Relaxed structures: Mn2FeAl

In Mn2FeAl, one Mn atom in 16 (next to 4 Al and 8 Mn) was replaced by Cr or Ni. All runs used one cell of 32 atoms, in which the atoms and the lattice relaxed.

Mn2FeAl (P4mm), spin-polarized, relaxed in r2SCAN (doubtful):
{"group": "P4mm", "cell": {"a": 2.684, "c": 7.166}, "sites": [["Al", "1b", 0.5, 0.5, 0.2595], ["Fe", "1a", 0, 0, 0.5053], ["Mn", "1a", 0, 0, 0.0133], ["Mn", "1b", 0.5, 0.5, 0.7598]]}

Mn2FeAl (P4mm), spin-polarized, relaxed in PBEsol (doubtful):
{"group": "P4mm", "cell": {"a": 2.586, "c": 6.721}, "sites": [["Al", "1b", 0.5, 0.5, 0.2647], ["Fe", "1a", 0, 0, 0.5245], ["Mn", "1a", 0, 0, 0.9962], ["Mn", "1b", 0.5, 0.5, 0.7526]]}

Cr substituting for Mn (next to 4 Al and 8 Mn) in Mn2FeAl (P4mm), 1 in 16, spin-polarized, relaxed in r2SCAN (doubtful):
{"group": "I4mm", "cell": {"a": 7.622, "c": 14.329}, "sites": [["Al", "8d", 0, 0.2495, 0.3694], ["Al", "8d", 0, 0.2503, 0.8702], ["Cr", "2a", 0, 0, 0.0001], ["Fe", "2a", 0, 0, 0.2456], ["Fe", "2a", 0, 0, 0.7462], ["Fe", "4b", 0, 0.5, 0.246], ["Fe", "8c", 0.2496, 0.2496, 0.7486], ["Mn", "2a", 0, 0, 0.4927], ["Mn", "4b", 0, 0.5, 0.4934], ["Mn", "8c", 0.2468, 0.2468, 0.4932], ["Mn", "8d", 0, 0.2493, 0.6199], ["Mn", "8d", 0, 0.2511, 0.1198]]}

Cr substituting for Mn (next to 4 Al and 8 Mn) in Mn2FeAl (P4mm), 1 in 16, spin-polarized, relaxed in PBEsol (doubtful):
{"group": "I4mm", "cell": {"a": 7.313, "c": 13.458}, "sites": [["Al", "8d", 0, 0.2498, 0.3672], ["Al", "8d", 0, 0.2503, 0.867], ["Cr", "2a", 0, 0, 0.0052], ["Fe", "2a", 0, 0, 0.2372], ["Fe", "2a", 0, 0, 0.738], ["Fe", "4b", 0, 0.5, 0.2376], ["Fe", "8c", 0.25, 0.25, 0.2374], ["Mn", "2a", 0, 0, 0.5017], ["Mn", "4b", 0, 0.5, 0.0019], ["Mn", "8c", 0.2496, 0.2496, 0.5016], ["Mn", "8d", 0, 0.2497, 0.6243], ["Mn", "8d", 0, 0.2512, 0.1241]]}

Ni substituting for Mn (next to 4 Al and 8 Mn) in Mn2FeAl (P4mm), 1 in 16, spin-polarized, relaxed in r2SCAN (doubtful):
{"group": "I4mm", "cell": {"a": 7.592, "c": 14.277}, "sites": [["Al", "8d", 0, 0.251, 0.3701], ["Al", "8d", 0, 0.251, 0.8712], ["Fe", "2a", 0, 0, 0.2477], ["Fe", "2a", 0, 0, 0.7458], ["Fe", "4b", 0, 0.5, 0.245], ["Fe", "8c", 0.2492, 0.2492, 0.7495], ["Mn", "2a", 0, 0, 0.4919], ["Mn", "4b", 0, 0.5, 0.4943], ["Mn", "8c", 0.2487, 0.2487, 0.4939], ["Mn", "8d", 0, 0.2489, 0.1189], ["Mn", "8d", 0, 0.2495, 0.6198], ["Ni", "2a", 0, 0, 0.9902]]}

Ni substituting for Mn (next to 4 Al and 8 Mn) in Mn2FeAl (P4mm), 1 in 16, spin-polarized, relaxed in PBEsol (doubtful):
{"group": "I4mm", "cell": {"a": 7.314, "c": 13.414}, "sites": [["Al", "8d", 0, 0.2496, 0.8678], ["Al", "8d", 0, 0.2505, 0.3677], ["Fe", "2a", 0, 0, 0.2382], ["Fe", "2a", 0, 0, 0.7361], ["Fe", "4b", 0, 0.5, 0.2378], ["Fe", "8c", 0.2491, 0.2491, 0.7385], ["Mn", "2a", 0, 0, 0.5004], ["Mn", "4b", 0, 0.5, 0.002], ["Mn", "8c", 0.2492, 0.2492, 0.0029], ["Mn", "8d", 0, 0.2495, 0.6225], ["Mn", "8d", 0, 0.2517, 0.1246], ["Ni", "2a", 0, 0, 0.9976]]}
